Crystal record: Mg2Cu5O7 (Imm2)

Mg2Cu5O7 was built from Mg2Zn5O7 (Imm2; itself made from ZnO by substitution) by rearranging the Mg and Zn atoms into a pattern of space group Imm2, then replacing Zn by Cu.

VASP relaxed the cell in PBEsol, with PBE PAW potentials (O, Mg, Cu), a 520 eV cutoff, Gaussian smearing of 0.1 eV. That geometry also served for r2SCAN (VASP). A copy was also relaxed with the machine-learned potential PET-OMat-S.

Computing times, on virtual CPUs of a shared Intel Xeon server
Method | k-points | One run
PBEsol (VASP) | 10×10×10 | 9.8 min on 16 CPUs
r2SCAN (VASP) | 10×10×10 | 44 min on 16 CPUs
PET-OMat-S | n/a | under 1 s on 1 CPU
One run is the wall time to compute the 14-atom cell from scratch, at fixed geometry with those k-points, plus any analysis of its bands, orbitals and charges, which differs between methods.

PBEsol often misses the gap of magnetic compounds like this one. The spins were started parallel, and another order may lie lower.

The crystal is orthorhombic (Imm2). Its primitive cell in extended XYZ format, in Å:
14
Lattice="-3.3245 0.0057 0 0 0 -4.1259 1.6424 -11.4899 -2.0629" pbc="T T T"
O -0.017 -9.842 -3.063
O -1.676 -8.238 -5.115
O -0.011 -6.563 -3.127
O -1.671 -4.931 -0.963
O -0.006 -3.264 -3.026
O -1.665 -1.632 -1.064
O -1.682 -11.441 -5.115
Mg -1.674 -6.575 -2.084
Mg -0.003 -1.62 -4.147
Cu -0.008 -4.872 -4.121
Cu -1.679 -9.84 -2.094
Cu -0.014 -8.23 -4.126
Cu -1.668 -3.323 -2.058
Cu -0.02 -11.455 -4.126

At 0 K, PET-OMat-S finds no imaginary vibration in a supercell of 56 atoms.

Property | Method and value
Formation energy (eV/atom) | PBEsol gives −1.069
Spin moment per atom (μB) | PBEsol gives 0.10, r2SCAN gives 0.36
Volume per atom (Å³) | PBEsol gives 11.25, PET-OMat-S gives 11.79
Bulk modulus (GPa) | PET-OMat-S gives 128

It has no band gap in PBEsol, and the states at the Fermi level are mainly Cu d and O p. PBEsol+DMFT in the program w2dynamics has no result, as it moved more charge than its fixed density allows.